Relaxed structures: La2RhNiB2N2

In La2RhNiB2N2, every Ni atom was replaced by Cu or Pd. Each began in the structure of La2RhNiB2N2, and the atoms and the lattice relaxed within its symmetry.

La2RhNiB2N2 (P-4m2), relaxed in PBEsol (our DFT code):
{"group": "P-4m2", "cell": {"a": 3.737, "c": 7.527}, "sites": [["B", "2g", 0, 0.5, 0.8549], ["La", "2g", 0, 0.5, 0.328], ["N", "2g", 0, 0.5, 0.6607], ["Ni", "1a", 0, 0, 0], ["Rh", "1b", 0.5, 0.5, 0]]}

La2RhNiB2N2 (P-4m2), relaxed in BLYP (VASP):
{"group": "P-4m2", "cell": {"a": 3.859, "c": 7.641}, "sites": [["B", "2g", 0, 0.5, 0.8519], ["La", "2g", 0, 0.5, 0.3271], ["N", "2g", 0, 0.5, 0.6626], ["Ni", "1a", 0, 0, 0], ["Rh", "1b", 0.5, 0.5, 0]]}

La2RhNiB2N2 (P-4m2), relaxed in TM (VASP):
{"group": "P-4m2", "cell": {"a": 3.757, "c": 7.54}, "sites": [["B", "2g", 0, 0.5, 0.8544], ["La", "2g", 0, 0.5, 0.3254], ["N", "2g", 0, 0.5, 0.6608], ["Ni", "1a", 0, 0, 0], ["Rh", "1b", 0.5, 0.5, 0]]}

La2RhNiB2N2 (P-4m2), relaxed in SCAN (VASP):
{"group": "P-4m2", "cell": {"a": 3.76, "c": 7.546}, "sites": [["B", "2g", 0, 0.5, 0.8559], ["La", "2g", 0, 0.5, 0.3263], ["N", "2g", 0, 0.5, 0.6627], ["Ni", "1a", 0, 0, 0], ["Rh", "1b", 0.5, 0.5, 0]]}

La2RhNiB2N2 (P-4m2), relaxed in HSE12 (our DFT code):
{"group": "P-4m2", "cell": {"a": 3.783, "c": 7.426}, "sites": [["B", "2g", 0, 0.5, 0.8586], ["La", "2g", 0, 0.5, 0.3255], ["N", "2g", 0, 0.5, 0.6646], ["Ni", "1a", 0, 0, 0], ["Rh", "1b", 0.5, 0.5, 0]]}

La2RhNiB2N2 (P-4m2), relaxed in HSE06 (our DFT code):
{"group": "P-4m2", "cell": {"a": 3.781, "c": 7.456}, "sites": [["B", "2g", 0, 0.5, 0.8575], ["La", "2g", 0, 0.5, 0.326], ["N", "2g", 0, 0.5, 0.6638], ["Ni", "1a", 0, 0, 0], ["Rh", "1b", 0.5, 0.5, 0]]}

La2RhCuB2N2 (P-4m2), relaxed in PBEsol (our DFT code):
{"group": "P-4m2", "cell": {"a": 3.724, "c": 7.724}, "sites": [["B", "2g", 0, 0.5, 0.8436], ["Cu", "1a", 0, 0, 0], ["La", "2g", 0, 0.5, 0.3327], ["N", "2g", 0, 0.5, 0.6569], ["Rh", "1b", 0.5, 0.5, 0]]}

La2RhCuB2N2 (P-4m2), relaxed in BLYP (VASP):
{"group": "P-4m2", "cell": {"a": 3.842, "c": 7.887}, "sites": [["B", "2g", 0, 0.5, 0.8387], ["Cu", "1a", 0, 0, 0], ["La", "2g", 0, 0.5, 0.3328], ["N", "2g", 0, 0.5, 0.6579], ["Rh", "1b", 0.5, 0.5, 0]]}

La2RhCuB2N2 (P-4m2), relaxed in TM (VASP):
{"group": "P-4m2", "cell": {"a": 3.74, "c": 7.752}, "sites": [["B", "2g", 0, 0.5, 0.8426], ["Cu", "1a", 0, 0, 0], ["La", "2g", 0, 0.5, 0.3304], ["N", "2g", 0, 0.5, 0.6567], ["Rh", "1b", 0.5, 0.5, 0]]}

La2RhCuB2N2 (P-4m2), relaxed in HSE12 (our DFT code):
{"group": "P-4m2", "cell": {"a": 3.746, "c": 7.801}, "sites": [["B", "2g", 0, 0.5, 0.8393], ["Cu", "1a", 0, 0, 0], ["La", "2g", 0, 0.5, 0.3333], ["N", "2g", 0, 0.5, 0.6578], ["Rh", "1b", 0.5, 0.5, 0]]}

La2RhCuB2N2 (P-4m2), relaxed in HSE06 (our DFT code):
{"group": "P-4m2", "cell": {"a": 3.746, "c": 7.809}, "sites": [["B", "2g", 0, 0.5, 0.8396], ["Cu", "1a", 0, 0, 0], ["La", "2g", 0, 0.5, 0.3334], ["N", "2g", 0, 0.5, 0.6576], ["Rh", "1b", 0.5, 0.5, 0]]}

La2RhPdB2N2 (P-4m2), relaxed in PBEsol (our DFT code):
{"group": "P-4m2", "cell": {"a": 3.826, "c": 7.564}, "sites": [["B", "2g", 0, 0.5, 0.849], ["La", "2g", 0, 0.5, 0.331], ["N", "2g", 0, 0.5, 0.6578], ["Pd", "1a", 0, 0, 0], ["Rh", "1b", 0.5, 0.5, 0]]}

La2RhPdB2N2 (P-4m2), relaxed in BLYP (VASP):
{"group": "P-4m2", "cell": {"a": 3.959, "c": 7.683}, "sites": [["B", "2g", 0, 0.5, 0.8437], ["La", "2g", 0, 0.5, 0.3294], ["N", "2g", 0, 0.5, 0.6583], ["Pd", "1a", 0, 0, 0], ["Rh", "1b", 0.5, 0.5, 0]]}

La2RhPdB2N2 (P-4m2), relaxed in TM (VASP):
{"group": "P-4m2", "cell": {"a": 3.847, "c": 7.586}, "sites": [["B", "2g", 0, 0.5, 0.848], ["La", "2g", 0, 0.5, 0.3285], ["N", "2g", 0, 0.5, 0.6578], ["Pd", "1a", 0, 0, 0], ["Rh", "1b", 0.5, 0.5, 0]]}

La2RhPdB2N2 (P-4m2), relaxed in SCAN (VASP):
{"group": "P-4m2", "cell": {"a": 3.85, "c": 7.583}, "sites": [["B", "2g", 0, 0.5, 0.8484], ["La", "2g", 0, 0.5, 0.3292], ["N", "2g", 0, 0.5, 0.6584], ["Pd", "1a", 0, 0, 0], ["Rh", "1b", 0.5, 0.5, 0]]}

La2RhPdB2N2 (P-4m2), relaxed in HSE12 (our DFT code):
{"group": "P-4m2", "cell": {"a": 3.87, "c": 7.494}, "sites": [["B", "2g", 0, 0.5, 0.8511], ["La", "2g", 0, 0.5, 0.3286], ["N", "2g", 0, 0.5, 0.6608], ["Pd", "1a", 0, 0, 0], ["Rh", "1b", 0.5, 0.5, 0]]}

La2RhPdB2N2 (P-4m2), relaxed in HSE06 (our DFT code):
{"group": "P-4m2", "cell": {"a": 3.869, "c": 7.513}, "sites": [["B", "2g", 0, 0.5, 0.8507], ["La", "2g", 0, 0.5, 0.329], ["N", "2g", 0, 0.5, 0.6603], ["Pd", "1a", 0, 0, 0], ["Rh", "1b", 0.5, 0.5, 0]]}
